Relaxed structures: Hg3STe2

Films of Hg3STe2 with (100) faces were cut to different thicknesses. Each has the bulk's composition, and bare surfaces. Indices refer to the conventional cell of the ordered crystal (I-4m2). On the cubic axes of the simpler crystal in which S and Te aren't told apart, (100) is of the type {110}. The in-plane lattice was held at the bulk's, and all atoms relaxed.

Hg3STe2 (I-4m2), relaxed in r2SCAN (VASP):
{"group": "I-4m2", "cell": {"a": 4.528, "c": 18.884}, "sites": [["Hg", "2a", 0, 0, 0], ["Hg", "4e", 0, 0, 0.3211], ["S", "2c", 0, 0.5, 0.25], ["Te", "4f", 0, 0.5, 0.5897]]}

The (100) surface of Hg3STe2 (I-4m2), 4.5 Å film, relaxed in r2SCAN (VASP):
12
Lattice="18.884 0 0 0 4.5288 0 0 0 15.2312" pbc="T T F"
Te 1.568 0 5.859
Te 8.303 0 5.914
Hg 2.912 2.264 6.764
S 14.419 0 7.105
Hg 9.303 2.264 7.211
Hg 5.984 0 7.419
Hg 15.426 2.264 7.812
Hg 18.745 0 8.02
S 4.977 2.264 8.126
Hg 12.354 0 8.467
Te 17.745 2.264 9.318
Te 11.01 2.264 9.373

The (100) surface of Hg3STe2 (I-4m2), 4.5 Å film, relaxed in PBEsol (VASP):
12
Lattice="18.7331 0 0 0 4.4832 0 0 0 15.2312" pbc="T T F"
Te 1.551 0 5.863
Te 8.238 0 5.922
Hg 2.892 2.242 6.76
S 14.3 0 7.104
Hg 9.235 2.242 7.211
Hg 5.934 0 7.422
Hg 15.301 2.242 7.809
Hg 18.601 0 8.021
S 4.933 2.242 8.128
Hg 12.259 0 8.471
Te 17.604 2.242 9.309
Te 10.917 2.242 9.368

The (100) surface of Hg3STe2 (I-4m2), 6.7 Å film, relaxed in r2SCAN (VASP):
18
Lattice="18.884 0 0 0 4.5288 0 0 0 17.4624" pbc="T T F"
Te 1.764 0 6.226
Te 7.64 0 6.169
S 14.211 0 6.496
Hg 9.059 2.264 6.913
Hg 3.14 2.264 7.021
Hg 15.305 2.264 6.962
Hg 0.434 0 8.731
Hg 6.487 0 8.731
Hg 12.957 0 8.731
S 4.997 2.264 8.731
Te 11.177 2.264 8.731
Te 17.501 2.264 8.731
Hg 3.14 2.264 10.441
Hg 9.059 2.264 10.55
Hg 15.305 2.264 10.501
S 14.211 0 10.966
Te 1.764 0 11.236
Te 7.64 0 11.293

The (100) surface of Hg3STe2 (I-4m2), 6.7 Å film, relaxed in PBEsol (VASP):
18
Lattice="18.7331 0 0 0 4.4832 0 0 0 17.4624" pbc="T T F"
Te 1.738 0 6.248
Te 7.587 0 6.192
S 14.095 0 6.507
Hg 9 2.242 6.934
Hg 3.11 2.242 7.046
Hg 15.181 2.242 6.98
Hg 0.412 0 8.731
Hg 6.423 0 8.731
Hg 12.855 0 8.731
S 4.965 2.242 8.731
Te 11.106 2.242 8.731
Te 17.365 2.242 8.731
Hg 3.11 2.242 10.417
Hg 9 2.242 10.529
Hg 15.181 2.242 10.482
S 14.095 0 10.955
Te 1.738 0 11.214
Te 7.587 0 11.27

The (100) surface of Hg3STe2 (I-4m2), 8.9 Å film, relaxed in r2SCAN (VASP):
24
Lattice="18.884 0 0 0 4.5288 0 0 0 19.6936" pbc="T T F"
Te 2.231 0 6.171
Te 7.592 0 6.323
S 14.165 0 6.255
Hg 15.193 2.264 6.861
Hg 8.96 2.264 7.219
Hg 3.315 2.264 7.398
Hg 0.12 0 7.939
Hg 12.58 0 8.2
Te 17.433 2.264 8.529
Hg 6.211 0 8.732
Te 11.105 2.264 8.952
S 4.958 2.264 9.265
S 14.4 0 10.428
Te 1.663 0 10.742
Hg 15.653 2.264 10.962
Te 7.991 0 11.165
Hg 3.138 2.264 11.494
Hg 9.562 2.264 11.755
Hg 12.757 0 12.295
Hg 18.402 0 12.475
Hg 5.75 0 12.833
S 4.723 2.264 13.438
Te 17.034 2.264 13.371
Te 11.673 2.264 13.523

The (100) surface of Hg3STe2 (I-4m2), 8.9 Å film, relaxed in PBEsol (VASP):
24
Lattice="18.7331 0 0 0 4.4832 0 0 0 19.6936" pbc="T T F"
Te 2.137 0 6.205
Te 7.51 0 6.337
S 13.987 0 6.318
Hg 15.027 2.242 6.861
Hg 8.886 2.242 7.19
Hg 3.266 2.242 7.366
Hg 0.186 0 8.148
Hg 12.586 0 8.407
Te 17.265 2.242 8.513
Hg 6.259 0 8.808
Te 10.997 2.242 8.942
S 4.926 2.242 9.205
S 14.292 0 10.489
Te 1.63 0 10.751
Hg 15.625 2.242 10.886
Te 7.899 0 11.18
Hg 3.22 2.242 11.287
Hg 9.552 2.242 11.546
Hg 12.633 0 12.328
Hg 18.252 0 12.503
Hg 5.661 0 12.832
S 4.621 2.242 13.375
Te 16.877 2.242 13.356
Te 11.504 2.242 13.489
